Crystal record: Ru2PtPd2Ni3 (Pmm2)

This crystal was built from Fe2PtPd2Ni3 (Pmm2; itself made from Ni3Fe by substitution) by replacing Fe by Ru.

PBEsol: plane-wave DFT (VASP), gave the structure
PET-OMat-S: machine-learned potential, relaxed for itself

Computing times, on virtual CPUs of a shared server
Method | k-points | Work | Runs | Total CPU time
PBEsol (VASP) | 10×10×5 | 5 cells of 8 atoms, relaxed | 39 | 10 h
r2SCAN (VASP) | 10×10×5 | 2 cells of 8 atoms, relaxed | 8 | 9.8 h
PET-OMat-S | n/a | 5 cells of 8 atoms, relaxed, some with phonons and elastic constants | 266 | 1.6 min
This crystal was computed as one of a series. A total includes any relaxation, mostly from another method's geometry, and further runs for band edges, spin states, other properties or references, whose cells and meshes can differ.

The properties listed below are for a state with no moment on Ni. The density of states is a broadened average over interpolated bands, and can be 20% or more from the value at the Fermi level itself.

data_Ru2PtPd2Ni3
_symmetry_space_group_name_H-M 'Pmm2'
_symmetry_Int_Tables_number 25
_cell_length_a 3.648
_cell_length_b 3.761
_cell_length_c 7.468
_cell_angle_alpha 90
_cell_angle_beta 90
_cell_angle_gamma 90
loop_
_atom_site_label
_atom_site_fract_x
_atom_site_fract_y
_atom_site_fract_z
Ru1 0 0 0.0008
Ru2 0 0 0.5004
Ni1 0.5 0 0.7439
Ni2 0.5 0 0.2557
Ni3 0.5 0.5 0.4985
Pd1 0 0.5 0.7427
Pd2 0.5 0.5 0.9998
Pt1 0 0.5 0.2582

Property | PBEsol | PET-OMat-S
Formation energy (eV/atom) | 0.168 | 0.169
Volume per atom (Å³) | 12.81 | 13.35
Bulk modulus (GPa) | n/a | 206
Density of states at E_F (states/eV per atom) | 1.59 | n/a

It has no band gap in PBEsol, and the states at the Fermi level are mainly Ru d and Ni d.

At 0 K, PET-OMat-S finds no imaginary vibration in a supercell of 32 atoms. In PBEsol it is unstable against its elements.